Relaxed structures: SiSSe

In SiSSe, one Si atom in 12 was replaced by B, Ga or Bi. All runs used one cell of 36 atoms, in which the atoms and the lattice relaxed.

SiSSe (C2/m), relaxed in rVV10:
{"group": "C2/m", "cell": {"a": 11.241, "b": 5.764, "c": 5.628, "beta": 119.88}, "sites": [["S", "4i", 0.1146, 0, 0.3284], ["Se", "4i", 0.1288, 0.5, 0.904], ["Si", "4g", 0, 0.2437, 0]]}

B substituting for Si in SiSSe (C2/m), 1 in 12, spin-polarized, relaxed in r2SCAN+D3(BJ):
36
Lattice="5.6642 8.458 0.0896 -5.6642 8.458 -0.0896 5.7878 0 9.7834" pbc="T T T"
Si 0 1.441 0
Si 0 4.39 0
B 0 6.993 0
Si 0 9.847 0
Si 0 12.639 0
Si 0 15.566 0
S -1.469 5.847 0.43
S -1.551 11.246 0.468
S 4.111 8.502 0.554
Se 0.423 8.296 1.584
Se 0.454 2.902 1.68
Se 0.477 14.101 1.678
Se -3.171 8.437 3.093
Se 2.446 5.615 3.193
Se 2.44 11.252 3.196
S 4.462 2.797 4.446
S 4.461 8.434 4.443
S 4.458 14.073 4.436
Si 2.894 1.427 4.892
Si 2.894 4.177 4.892
Si 2.894 7.056 4.892
Si 2.894 9.809 4.892
Si 2.894 12.692 4.892
Si 2.894 15.447 4.892
S 1.326 2.797 5.337
S 1.327 8.434 5.341
S 1.33 14.073 5.347
Se 3.341 5.615 6.59
Se 3.348 11.252 6.588
Se 8.958 8.437 6.69
Se 5.333 2.902 8.104
Se 5.311 14.101 8.105
Se 5.365 8.296 8.199
S 1.677 8.502 9.23
S 7.339 11.246 9.315
S 7.257 5.847 9.353

B substituting for Si in SiSSe (C2/m), 1 in 12, spin-polarized, relaxed in rVV10:
36
Lattice="5.5991 8.5889 0.0544 -5.5991 8.5889 -0.0544 5.6613 0 9.7381" pbc="T T T"
Si 0 1.468 0
Si 0 4.47 0
B 0 7.103 0
Si 0 9.997 0
Si 0 12.832 0
Si 0 15.811 0
S -1.481 5.95 0.431
S 4.029 8.638 0.522
S -1.567 11.42 0.474
Se 0.412 8.42 1.612
Se 0.439 2.955 1.713
Se 0.466 14.321 1.711
Se 2.383 5.698 3.139
Se -3.162 8.564 3.074
Se 2.378 11.423 3.142
S 4.41 8.562 4.401
S -1.187 11.425 4.351
S 4.408 14.287 4.396
Si 2.831 1.447 4.869
Si 2.831 4.238 4.869
Si 2.831 7.163 4.869
Si 2.831 9.956 4.869
Si 2.831 12.886 4.869
Si 2.831 15.681 4.869
S 1.251 8.562 5.337
S 1.253 14.287 5.342
S 6.848 11.425 5.387
Se 3.278 5.698 6.599
Se 3.283 11.423 6.596
Se 8.823 8.564 6.665
Se 5.222 2.955 8.025
Se 5.195 14.321 8.027
Se 5.25 8.42 8.126
S 1.633 8.638 9.217
S 7.142 5.95 9.308
S 7.229 11.42 9.264

Ga substituting for Si in SiSSe (C2/m), 1 in 12, spin-polarized, relaxed in r2SCAN+D3(BJ):
36
Lattice="5.6749 8.5598 0.1197 -5.6749 8.5598 -0.1197 5.8485 0 9.8066" pbc="T T T"
Si 0 1.344 0
Si 0 4.275 0
Ga 0 7.073 0
Si 0 10.035 0
Si 0 12.803 0
Si 0 15.702 0
S -1.57 11.436 0.43
S -1.619 5.542 0.457
S 4.104 8.516 0.55
Se 0.438 2.776 1.695
Se 0.431 8.669 1.745
Se 0.42 14.256 1.702
Se -3.174 8.584 3.091
Se 2.442 5.731 3.221
Se 2.47 11.44 3.218
S 4.476 2.88 4.431
S 4.469 8.583 4.411
S 4.483 14.293 4.451
Si 2.924 1.493 4.903
Si 2.924 4.276 4.903
Si 2.924 7.19 4.903
Si 2.924 9.976 4.903
Si 2.924 12.898 4.903
Si 2.924 15.676 4.903
S 1.372 2.88 5.375
S 1.379 8.583 5.395
S 1.366 14.293 5.356
Se 3.406 5.731 6.585
Se 3.379 11.44 6.589
Se 9.022 8.584 6.715
Se 5.411 2.776 8.112
Se 5.417 8.669 8.062
Se 5.429 14.256 8.105
S 7.467 5.542 9.35
S 1.745 8.516 9.257
S 7.419 11.436 9.377

Ga substituting for Si in SiSSe (C2/m), 1 in 12, spin-polarized, relaxed in rVV10:
36
Lattice="5.62 8.6986 0.101 -5.62 8.6986 -0.101 5.7607 0 9.7488" pbc="T T T"
Si 0 1.36 0
Si 0 4.343 0
Ga 0 7.191 0
Si 0 10.198 0
Si 0 13.007 0
Si 0 15.957 0
S -1.586 11.625 0.441
S -1.639 5.619 0.465
S 4.033 8.651 0.541
Se 0.435 2.814 1.726
Se 0.419 14.488 1.732
Se 0.439 8.818 1.78
Se -3.168 8.724 3.052
Se 2.397 5.826 3.161
Se 2.427 11.626 3.158
S -1.166 5.828 4.309
S 4.446 2.928 4.388
S 4.438 8.722 4.364
Si 2.88 1.52 4.874
Si 2.88 4.345 4.874
Si 2.88 7.309 4.874
Si 2.88 10.136 4.874
Si 2.88 13.111 4.874
Si 2.88 15.931 4.874
S 1.315 2.928 5.361
S 6.927 5.828 5.44
S 1.323 8.722 5.385
Se 3.364 5.826 6.588
Se 3.334 11.626 6.591
Se 8.928 8.724 6.697
Se 5.326 2.814 8.023
Se 5.322 8.818 7.969
Se 5.341 14.488 8.016
S 1.728 8.651 9.208
S 7.4 5.619 9.284
S 7.346 11.625 9.308

Bi substituting for Si in SiSSe (C2/m), 1 in 12, spin-polarized, relaxed in r2SCAN+D3(BJ):
36
Lattice="6.2004 8.9374 -0.0982 -5.355 8.4097 -0.3329 5.9497 0.0497 9.7598" pbc="T T T"
Si 0.505 10.279 -0.229
S -1.027 11.726 0.179
S -1.789 4.982 0.281
Bi -0.344 7.222 0.292
S 4.666 8.995 0.311
Se 1.077 14.467 1.331
Se 0.741 2.691 1.568
Se 1.118 9.121 1.628
Se -2.819 8.465 2.838
Se 3.159 11.609 2.893
Se 2.78 5.88 3.073
S -0.645 11.326 3.954
S 5.294 14.475 3.988
S 5.023 8.658 4.178
Si 3.7 13.13 4.51
Si 3.804 15.941 4.453
Si 3.565 10.163 4.621
Si 3.226 4.391 4.746
Si 3.407 7.348 4.704
Si 3.12 1.582 4.791
S 2.22 14.607 4.977
S 1.626 3.05 5.226
S 1.962 8.854 5.176
Se 4.135 11.687 6.223
Se 3.817 5.864 6.388
Se 9.7 9.047 6.4
Se 6.087 14.488 7.695
Se 5.786 2.697 7.922
Se 5.786 8.891 7.904
S 2.178 8.175 8.938
S 8.029 11.635 8.924
S 7.468 5.688 9.318
Si 6.517 13.064 9.413
Si 6.677 15.922 9.35
Si 6.051 4.166 9.648
Si 6.115 1.308 9.684

Bi substituting for Si in SiSSe (C2/m), 1 in 12, spin-polarized, relaxed in rVV10:
36
Lattice="6.2826 9.1552 -0.0416 -5.2264 8.4735 -0.3806 6.0118 0.124 9.728" pbc="T T T"
Si 0.67 10.42 -0.209
Si 0.162 4.204 -0.102
S -1.805 4.903 0.202
S -0.866 11.924 0.2
Bi -0.423 7.362 0.351
S 4.76 9.262 0.353
Se 1.267 14.707 1.352
Se 0.855 2.723 1.583
Se 1.269 9.23 1.648
Se -2.73 8.582 2.78
Se 3.312 11.844 2.853
Se 2.861 6.028 3.035
S -0.442 11.456 3.889
S -0.783 5.592 3.994
S 5.177 8.826 4.157
Si 3.885 13.382 4.495
Si 4.011 16.239 4.466
Si 3.716 10.365 4.605
Si 3.313 4.508 4.733
Si 3.536 7.507 4.69
Si 3.157 1.66 4.791
S 1.67 3.173 5.217
S 2.088 9.044 5.168
S 7.636 6.42 5.385
Se 4.323 11.91 6.24
Se 3.954 5.992 6.399
Se 9.819 9.306 6.48
Se 6.297 14.802 7.641
Se 5.964 2.824 7.849
Se 5.946 9.134 7.856
S 2.397 8.27 8.832
S 8.268 11.882 8.878
Si 6.925 16.26 9.31
S 7.562 5.9 9.355
Si 6.755 13.334 9.375
Si 6.247 1.406 9.649
